Computed properties of LaP3O8 (Cm)

LaP3O8 was built from LaBi3O8 (Cm; itself made from LaTaO4 by substitution) by replacing Bi by P.

VASP relaxed the cell in PBEsol, with PBE PAW potentials (O, P, La), a 520 eV cutoff, Gaussian smearing of 0.02 eV, at least 30 steps in each loop of a response to a field. That geometry also served for the hybrid HSE06@PBE (GPAW). A copy was also relaxed with the machine-learned potential MACE-MPA-0.

Computing times, on virtual CPUs of a shared AMD EPYC server
Method | k-points | One run
PBEsol (VASP) | 7×7×5 | not given
TPSS (VASP) | 7×7×5 | not given
HSE06@PBE (GPAW) | 4×4×3 | 7.7 min on 6 CPUs
MACE-MPA-0 | n/a | under 1 s on 1 CPU
One run is the wall time to compute the 12-atom cell from scratch, at fixed geometry with those k-points, plus any analysis of its bands, orbitals and charges, which differs between methods.

An atom moved by 1.7 Å as the cell relaxed, so its bonds may not be those that it was built with. A machine-learned potential finds that this structure, once disturbed, distorts and gains at least 313 meV per atom. The formation energy's elemental references include orthorhombic P.

The crystal is monoclinic (Cm). Its primitive cell in POSCAR format:
LaP3O8
1.0
1.8897 -0.1206 7.5086
-1.8897 -0.1206 7.5086
0 -5.1438 0.0465
O La P
8 1 3
Direct
0.1327 0.1327 0.6546
0.8824 0.8824 0.2831
0.4632 0.4632 0.0655
0.5678 0.5678 0.4715
0.3559 0.3559 0.5027
0.6399 0.6399 0.9653
0.2882 0.2882 0.032
0.7393 0.7393 0.5268
0.0711 0.0711 0.1797
0.8455 0.8455 0.5957
0.3695 0.3695 0.1884
0.6444 0.6444 0.6679

Property | PBEsol | HSE06@PBE | MACE-MPA-0
Band gap (eV) | 4.13 | 6.74 | n/a
Formation energy (eV/atom) | −2.239 | n/a | −2.292
Volume per atom (Å³) | 12.16 | n/a | 13.40
Harmonic-mean hole mass (m_e) | 1.77 | n/a | n/a

In PBEsol the gap is indirect; the valence edge is mainly O p; the conduction edge is mainly La f.

At 0 K, MACE-MPA-0 finds it unstable, with imaginary vibration at the zone centre (down to 524i cm⁻¹).